Relaxed structures: MgBr2

In MgBr2, a fraction x of the Br atoms was replaced by I. Every composition used one cell of 12 atoms with 8 of these sites, and the atoms and the lattice relaxed.

MgBr2 (P-3m1), relaxed in PBE+D3(BJ) (VASP):
{"group": "P-3m1", "cell": {"a": 3.814, "c": 6.263}, "sites": [["Br", "2d", "1/3", "2/3", 0.7589], ["Mg", "1a", 0, 0, 0]]}

MgBr2 (P-3m1), relaxed in LDA (CP2K):
{"group": "P-3m1", "cell": {"a": 3.841, "c": 5.876}, "sites": [["Br", "2d", "1/3", "2/3", 0.2547], ["Mg", "1a", 0, 0, 0]]}

Mg4I5Br3 (Cm), relaxed in LDA (CP2K):
{"group": "Cm", "cell": {"a": 13.899, "b": 8.061, "c": 6.462, "beta": 91.76}, "sites": [["Br", "2a", 0.164, 0.5, 0.7793], ["Br", "2a", 0.3368, 0.5, 0.23], ["Br", "2a", 0.3369, 0, 0.2267], ["I", "2a", 0.164, 0, 0.7463], ["I", "4b", 0.0864, 0.2524, 0.2656], ["I", "4b", 0.4122, 0.2511, 0.7364], ["Mg", "2a", 0.4986, 0.5, 0.0046], ["Mg", "2a", 0.4997, 0, 0.9984], ["Mg", "4b", 0.2514, 0.2528, 0.0054]]}

MgI2 (P-3m1), relaxed in PBE+D3(BJ) (VASP):
{"group": "P-3m1", "cell": {"a": 4.121, "c": 6.826}, "sites": [["I", "2d", "1/3", "2/3", 0.2456], ["Mg", "1a", 0, 0, 0]]}

MgI2 (P-3m1), relaxed in LDA (CP2K):
{"group": "P-3m1", "cell": {"a": 4.127, "c": 6.638}, "sites": [["I", "2d", "1/3", "2/3", 0.7481], ["Mg", "1a", 0, 0, 0]]}
